Crystal record: BaSr2Te3 (C2/c)

This crystal was modelled from BaSr2S3 (Immm) by rearranging the Sr and Ba atoms into a pattern of space group C2/c, then replacing S by Te.

Method
The geometry is from HSE06 (420 eV cutoff) under symmetry constraints. Values from r2SCAN, r2SCAN+D3(BJ)+SOC and the machine-learned potential MACE-MPA-0 follow a separate relaxation.

Computing times, on virtual CPUs of a shared AMD EPYC server
Method | k-points | One run
HSE06 | 2×2×2 | 60 s on 2 CPUs
r2SCAN | 4×4×4 | 1.9 min on 2 CPUs
r2SCAN+D3(BJ)+SOC | 4×4×4 | 2.6 min on 12 CPUs
HSE12s | 2×2×2 | 1.8 min on 2 CPUs
MACE-MPA-0 | n/a | under 1 s on 1 CPU
One run is the wall time to compute the 12-atom cell from scratch, at fixed geometry with those k-points, plus any analysis of its bands, orbitals and charges, which differs between methods. Semilocal runs correct the energies, forces and stresses of HSE06 and HSE12s for a coarse k-mesh, and a single run's time leaves them out.

The HSE06 k-mesh is coarse, which can put its gap about 0.05 eV off.

Structure
{"space_group": "C2/c (No. 15)", "abc_angstrom": [8.348, 14.468, 8.342], "angles": [90, 109.43, 90], "sites": [["Te", "8f", 0.2389, 0.0871, 0.4997], ["Te", "4c", 0.25, 0.25, 0], ["Sr", "4e", 0, 0.2514, 0.25], ["Sr", "4e", 0, 0.0839, 0.75], ["Ba", "4e", 0, 0.5817, 0.25]]}

Ba has 6 Te at 3.43 to 3.48 Å; Sr has 6 Te at 3.33 to 3.42 Å.

Properties
Property | HSE06 | r2SCAN | r2SCAN+D3(BJ)+SOC | MACE-MPA-0
Band gap (eV) | 2.41 | 2.09 | 1.78 | n/a
Formation energy (eV/atom) | −1.978 | −2.060 | −2.063 | −1.773
Volume per atom (Å³) | 39.59 | 39.83 | 39.07 | 40.01
Bulk modulus (GPa) | 33 | 33 | n/a | 32
Harmonic-mean hole mass (m_e) | n/a | 0.40 | 0.35 | n/a
Shear modulus (GPa) | 20 | 21 | n/a | 21
Debye temperature from elasticity (K) | 196 | 199 | n/a | 200

In HSE06 the gap is indirect.

Stability
At 0 K, PBEsol in a DFT program finds no imaginary vibration at the zone centre.